VMoWNbO8 (Pmmm)

This crystal was derived from VW2NbO8 (Pmmm; itself made from NbO2 by substitution) by replacing 50% of the W by Mo in an ordered pattern.

r2SCAN: meta-GGA DFT (VASP), gave the structure

Computing times, on virtual CPUs of a shared server
Method | k-points | One run
r2SCAN (VASP) | 11×4×4 | not given
r2SCAN (GPAW) | 11×4×4 | 7 min on 8 CPUs
MS2 (VASP) | 11×4×4 | not given
One run is the wall time to compute the 12-atom cell from scratch, at fixed geometry with those k-points, plus any analysis of its bands, orbitals and charges, which differs between methods.

A machine-learned potential finds that this structure, once disturbed, distorts and gains at least 6 meV per atom. The properties listed below are for a state without spin. A further run found that under PBEsol a magnetic state lies lower, so the missing moment comes from the set-up and isn't that functional's prediction. The density of states is a broadened average over interpolated bands, and can be 20% or more from the value at the Fermi level itself.

{"space_group": "Pmmm (No. 47)", "abc_angstrom": [2.792, 6.813, 6.899], "angles": [90, 90, 90], "sites": [["O", "2q", 0, 0, 0.2832], ["O", "2p", 0.5, 0.2856, 0.5], ["O", "2r", 0, 0.5, 0.2104], ["O", "2o", 0.5, 0.2118, 0], ["V", "1a", 0, 0, 0], ["Nb", "1g", 0, 0.5, 0.5], ["Mo", "1d", 0.5, 0, 0.5], ["W", "1f", 0.5, 0.5, 0]]}

Property | r2SCAN
Formation energy (eV/atom) | −2.340
Volume per atom (Å³) | 10.94
Density of states within 0.4 eV of E_F (states/eV per atom) | 0.55

It has no band gap in r2SCAN. The machine-learned potential MACE-MPA-0 has no result, as it relaxes the crystal to another structure.